Relaxed structures: Sn2Se3Te

One point defect at a time was put into Sn2Se3Te: Te-on-Sn antisite (next to 5 Se and 1 Te); Se-on-Te antisite. The perfect cell has 24 atoms. Its lattice was held, and the atoms relaxed.

Sn2Se3Te (Pm), relaxed in r2SCAN+D3(BJ):
{"group": "Pm", "cell": {"a": 6.363, "b": 3.909, "c": 6.743, "beta": 90.14}, "sites": [["Se", "1a", 0.7486, 0, 0.3267], ["Se", "1b", 0.2402, 0.5, 0.1684], ["Se", "1b", 0.7531, 0.5, 0.8329], ["Sn", "1a", 0.0001, 0, 0.0006], ["Sn", "1b", 0.9919, 0.5, 0.4942], ["Te", "1a", 0.2768, 0, 0.6614]]}

Sn2Se3Te (Pm), relaxed in rVV10 (doubtful: it relaxed to a cell whose proportions differ from the given one's by over 8%):
{"group": "Pm", "cell": {"a": 6.085, "b": 4.022, "c": 6.972, "beta": 90.27}, "sites": [["Se", "1a", 0.7289, 0, 0.323], ["Se", "1b", 0.259, 0.5, 0.1709], ["Se", "1b", 0.7357, 0.5, 0.835], ["Sn", "1a", 0.0044, 0, 0.0014], ["Sn", "1b", 0.9873, 0.5, 0.493], ["Te", "1a", 0.2956, 0, 0.6609]]}

Sn2Se3Te (Pm), relaxed in r2SCAN+D3(BJ)-ATM:
{"group": "Pm", "cell": {"a": 6.411, "b": 3.912, "c": 6.748, "beta": 90.13}, "sites": [["Se", "1a", 0.7504, 0, 0.3271], ["Se", "1b", 0.2384, 0.5, 0.1681], ["Se", "1b", 0.7548, 0.5, 0.8326], ["Sn", "1a", 0.9998, 0, 0.0005], ["Sn", "1b", 0.9924, 0.5, 0.4943], ["Te", "1a", 0.275, 0, 0.6615]]}

A neutral Te-on-Sn antisite (next to 5 Se and 1 Te) in Sn2Se3Te (Pm), 24-atom cell, relaxed in r2SCAN+D3(BJ):
24
Lattice="-6.3489 0 -6.7416 6.378 0 -6.7449 6.3634 -7.8177 -0.0016" pbc="T T T"
Se 1.582 -1.99 -12.339
Se 4.792 -3.914 -11.303
Se -1.647 0 -11.122
Sn 6.316 -5.876 -10.145
Sn -0.048 -1.942 -10.143
Te 1.778 -3.901 -9.048
Te 1.787 0 -9.023
Se 4.78 -2.045 -7.925
Se 4.814 -5.861 -7.848
Se -1.549 -1.957 -7.847
Sn 0.024 -3.894 -6.746
Sn 6.388 -3.924 -6.748
Sn 0.024 0 -6.74
Se 7.922 -5.873 -5.608
Se 1.568 -5.827 -5.595
Se 1.558 -1.945 -5.606
Se 4.777 -3.903 -4.56
Se -1.578 0 -4.534
Sn 6.315 -5.846 -3.423
Sn -0.049 -1.971 -3.422
Te 1.764 -3.917 -2.305
Te 1.793 0 -2.303
Se 4.766 -5.773 -1.182
Te 0.005 0 -0.022

A neutral Te-on-Sn antisite (next to 5 Se and 1 Te) in Sn2Se3Te (Pm), 24-atom cell, relaxed in rVV10 (doubtful: it relaxed to a cell whose proportions differ from the given one's by over 8%):
24
Lattice="-6.0632 0 -6.9622 6.1075 0 -6.9811 6.0853 -8.0435 -0.0095" pbc="T T T"
Se 1.64 -2.025 -12.739
Se 4.477 -4.021 -11.724
Se -1.717 0 -11.539
Sn 6.009 -6.044 -10.505
Sn -0.076 -2 -10.495
Te 1.83 -4.017 -9.364
Te 1.819 0 -9.346
Se 4.468 -2.082 -8.178
Se 4.507 -6.02 -8.093
Se -1.578 -2.023 -8.083
Sn 0.066 -4.013 -6.967
Sn 6.151 -4.03 -6.977
Sn 0.061 0 -6.963
Se 1.618 -6.018 -5.768
Se 7.705 -6.043 -5.799
Se 1.62 -2.001 -5.79
Se 4.454 -4.023 -4.752
Se -1.607 0 -4.707
Sn 6.029 -6.017 -3.556
Sn -0.057 -2.027 -3.547
Te 1.808 -4.026 -2.392
Te 1.852 0 -2.361
Se 4.446 -5.962 -1.206
Te 0.016 0 -0.023

A neutral Te-on-Sn antisite (next to 5 Se and 1 Te) in Sn2Se3Te (Pm), 24-atom cell, relaxed in r2SCAN+D3(BJ)-ATM:
24
Lattice="-6.3969 0 -6.7471 6.4251 0 -6.7492 6.411 -7.8245 -0.0011" pbc="T T T"
Se 1.58 -1.993 -12.349
Se 4.839 -3.918 -11.308
Se -1.645 0 -11.129
Sn 6.365 -5.881 -10.151
Sn -0.046 -1.944 -10.15
Te 1.781 -3.903 -9.053
Te 1.789 0 -9.028
Se 4.86 -5.866 -7.856
Se -1.551 -1.958 -7.854
Se 4.826 -2.046 -7.933
Sn 0.02 -3.897 -6.752
Sn 6.431 -3.927 -6.753
Sn 0.021 0 -6.744
Se 7.967 -5.877 -5.612
Se 1.566 -5.832 -5.6
Se 1.556 -1.947 -5.611
Se 4.825 -3.906 -4.56
Se -1.578 0 -4.535
Sn 6.364 -5.851 -3.425
Sn -0.047 -1.973 -3.424
Te 1.767 -3.921 -2.305
Te 1.796 0 -2.306
Se 4.812 -5.778 -1.185
Te 0.005 0 -0.021

A neutral Se-on-Te antisite in Sn2Se3Te (Pm), 24-atom cell, relaxed in r2SCAN+D3(BJ):
24
Lattice="-6.3489 0 -6.7416 6.378 0 -6.7449 6.3634 -7.8177 -0.0016" pbc="T T T"
Se 1.568 -1.935 -12.325
Se 4.807 -3.916 -11.277
Se -1.571 0 -11.284
Sn 6.345 -5.898 -10.129
Sn -0.018 -1.919 -10.128
Te 1.79 -3.88 -9.022
Se 1.537 0 -9.015
Se 4.804 -5.851 -7.866
Se -1.559 -1.967 -7.864
Se 4.827 -1.942 -7.886
Sn -0.001 0 -6.769
Sn 0.02 -3.928 -6.731
Sn 6.383 -3.89 -6.733
Sn -6.335 0 -6.744
Se 7.912 -5.88 -5.654
Se 1.549 -1.937 -5.652
Se 1.554 -5.883 -5.582
Se 4.793 -3.902 -4.534
Se -1.579 0 -4.522
Sn 6.344 -5.864 -3.428
Sn -0.019 -1.954 -3.426
Te 1.775 -3.938 -2.279
Te 1.794 0 -2.284
Se 4.813 -5.876 -1.143

A neutral Se-on-Te antisite in Sn2Se3Te (Pm), 24-atom cell, relaxed in rVV10 (doubtful: it relaxed to a cell whose proportions differ from the given one's by over 8%):
24
Lattice="-6.0632 0 -6.9622 6.1075 0 -6.9811 6.0853 -8.0435 -0.0095" pbc="T T T"
Se 1.628 -1.995 -12.726
Se 4.498 -4.032 -11.683
Se -1.601 0 -11.685
Sn 6.064 -6.076 -10.482
Sn -0.021 -1.968 -10.473
Te 1.834 -3.983 -9.332
Se 1.569 0 -9.317
Se 4.529 -1.985 -8.157
Se 4.488 -6.013 -8.126
Se -1.597 -2.03 -8.117
Sn 0.038 -4.052 -6.954
Sn 6.123 -3.992 -6.964
Sn -6.022 0 -6.962
Sn 0.009 0 -6.994
Se 7.677 -6.055 -5.855
Se 1.606 -6.049 -5.755
Se 1.592 -1.988 -5.846
Se 4.476 -4.012 -4.711
Se -1.616 0 -4.673
Sn 6.062 -6.034 -3.561
Sn -0.024 -2.01 -3.552
Te 1.812 -4.06 -2.36
Te 1.848 0 -2.364
Se 4.507 -6.059 -1.186

A neutral Se-on-Te antisite in Sn2Se3Te (Pm), 24-atom cell, relaxed in r2SCAN+D3(BJ)-ATM:
24
Lattice="-6.3969 0 -6.7471 6.4251 0 -6.7492 6.411 -7.8245 -0.0011" pbc="T T T"
Se 1.565 -1.937 -12.335
Se 4.855 -3.918 -11.283
Se -1.572 0 -11.291
Sn 6.392 -5.903 -10.136
Sn -0.019 -1.921 -10.135
Te 1.791 -3.883 -9.028
Se 1.535 0 -9.021
Se 4.851 -5.856 -7.873
Se -1.56 -1.969 -7.872
Se 4.875 -1.945 -7.892
Sn -0.004 0 -6.775
Sn 0.018 -3.931 -6.736
Sn 6.429 -3.894 -6.737
Sn -6.385 0 -6.75
Se 7.958 -5.885 -5.658
Se 1.547 -1.939 -5.657
Se 1.551 -5.888 -5.587
Se 4.841 -3.906 -4.535
Se -1.577 0 -4.524
Sn 6.394 -5.869 -3.429
Sn -0.017 -1.955 -3.428
Te 1.777 -3.942 -2.28
Te 1.796 0 -2.284
Se 4.861 -5.88 -1.144
